Relaxed structures: InGaS3

In InGaS3, a fraction x of the S atoms was replaced by Te. Every composition used one cell of 10 atoms with 6 of these sites, and the atoms and the lattice relaxed.

InGaS3 (Cmc21), relaxed in r2SCAN+rVV10:
{"group": "Cmc2_1", "cell": {"a": 3.765, "b": 19.226, "c": 6.157}, "sites": [["Ga", "4a", 0, 0.3856, 0.5552], ["In", "4a", 0, 0.1667, 0.4998], ["S", "4a", 0, 0.0646, 0.2061], ["S", "4a", 0, 0.2797, 0.74], ["S", "4a", 0, 0.397, 0.1945]]}

In2Ga2TeS5 (Cm), relaxed in rVV10:
{"group": "Cm", "cell": {"a": 19.862, "b": 3.97, "c": 6.33, "beta": 91.04}, "sites": [["Ga", "2a", 0.1163, 0.5, 0.4408], ["Ga", "2a", 0.3803, 0, 0.9564], ["In", "2a", 0.1679, 0, 0.9958], ["In", "2a", 0.3288, 0.5, 0.501], ["S", "2a", 0.0684, 0, 0.2898], ["S", "2a", 0.1063, 0.5, 0.7995], ["S", "2a", 0.2183, 0.5, 0.2572], ["S", "2a", 0.277, 0, 0.7627], ["S", "2a", 0.388, 0, 0.3126], ["Te", "2a", 0.4486, 0.5, 0.7931]]}

In2Ga2TeS5 (Cm), relaxed in r2SCAN+rVV10:
{"group": "Cm", "cell": {"a": 19.896, "b": 3.886, "c": 6.226, "beta": 90.74}, "sites": [["Ga", "2a", 0.1188, 0.5, 0.4415], ["Ga", "2a", 0.3777, 0, 0.9531], ["In", "2a", 0.1689, 0, 0.999], ["In", "2a", 0.3276, 0.5, 0.5023], ["S", "2a", 0.0716, 0, 0.2927], ["S", "2a", 0.1097, 0.5, 0.8004], ["S", "2a", 0.2192, 0.5, 0.257], ["S", "2a", 0.2764, 0, 0.7615], ["S", "2a", 0.3845, 0, 0.3094], ["Te", "2a", 0.4456, 0.5, 0.7919]]}

InGaTe2S (Cm), relaxed in rVV10:
{"group": "Cm", "cell": {"a": 20.947, "b": 4.172, "c": 6.905, "beta": 96.48}, "sites": [["Ga", "2a", 0.1268, 0.5, 0.9181], ["Ga", "2a", 0.3885, 0, 0.4591], ["In", "2a", 0.1661, 0, 0.5061], ["In", "2a", 0.3321, 0.5, 0.0084], ["S", "2a", 0.221, 0.5, 0.7568], ["S", "2a", 0.4293, 0.5, 0.3306], ["Te", "2a", 0.0596, 0, 0.7547], ["Te", "2a", 0.0952, 0.5, 0.2746], ["Te", "2a", 0.2724, 0, 0.2538], ["Te", "2a", 0.4089, 0, 0.8466]]}

InGaTe2S (Cm), relaxed in r2SCAN+rVV10:
{"group": "Cm", "cell": {"a": 21.012, "b": 4.079, "c": 6.77, "beta": 96.22}, "sites": [["Ga", "2a", 0.1289, 0.5, 0.9182], ["Ga", "2a", 0.3857, 0, 0.456], ["In", "2a", 0.1679, 0, 0.5097], ["In", "2a", 0.3309, 0.5, 0.0099], ["S", "2a", 0.2216, 0.5, 0.7573], ["S", "2a", 0.4254, 0.5, 0.3283], ["Te", "2a", 0.0631, 0, 0.7569], ["Te", "2a", 0.0994, 0.5, 0.2767], ["Te", "2a", 0.2721, 0, 0.2536], ["Te", "2a", 0.4049, 0, 0.8422]]}

In2Ga2Te5S (Cm), relaxed in rVV10:
{"group": "Cm", "cell": {"a": 21.615, "b": 4.213, "c": 7.018, "beta": 95.58}, "sites": [["Ga", "2a", 0.119, 0.5, 0.9065], ["Ga", "2a", 0.3847, 0, 0.4779], ["In", "2a", 0.1605, 0, 0.4784], ["In", "2a", 0.3438, 0.5, 0.0369], ["S", "2a", 0.4271, 0.5, 0.3532], ["Te", "2a", 0.0573, 0, 0.7392], ["Te", "2a", 0.0906, 0.5, 0.2617], ["Te", "2a", 0.2272, 0.5, 0.7436], ["Te", "2a", 0.276, 0, 0.2551], ["Te", "2a", 0.4138, 0, 0.8563]]}

In2Ga2Te5S (Cm), relaxed in r2SCAN+rVV10:
{"group": "Cm", "cell": {"a": 21.675, "b": 4.122, "c": 6.883, "beta": 95.28}, "sites": [["Ga", "2a", 0.1178, 0.5, 0.5247], ["Ga", "2a", 0.3787, 0, 0.094], ["In", "2a", 0.1585, 0, 0.9629], ["In", "2a", 0.3373, 0.5, 0.5181], ["S", "2a", 0.0768, 0, 0.6483], ["Te", "2a", 0.0905, 0.5, 0.1475], ["Te", "2a", 0.2241, 0.5, 0.7445], ["Te", "2a", 0.2726, 0, 0.2555], ["Te", "2a", 0.4045, 0, 0.7369], ["Te", "2a", 0.4391, 0.5, 0.2588]]}

InGaTe3 (Cmc21), relaxed in r2SCAN+rVV10:
{"group": "Cmc2_1", "cell": {"a": 4.233, "b": 21.837, "c": 6.962}, "sites": [["Ga", "4a", 0, 0.3811, 0.9417], ["In", "4a", 0, 0.1643, 0.0065], ["Te", "4a", 0, 0.0615, 0.294], ["Te", "4a", 0, 0.2758, 0.7538], ["Te", "4a", 0, 0.4004, 0.3084]]}
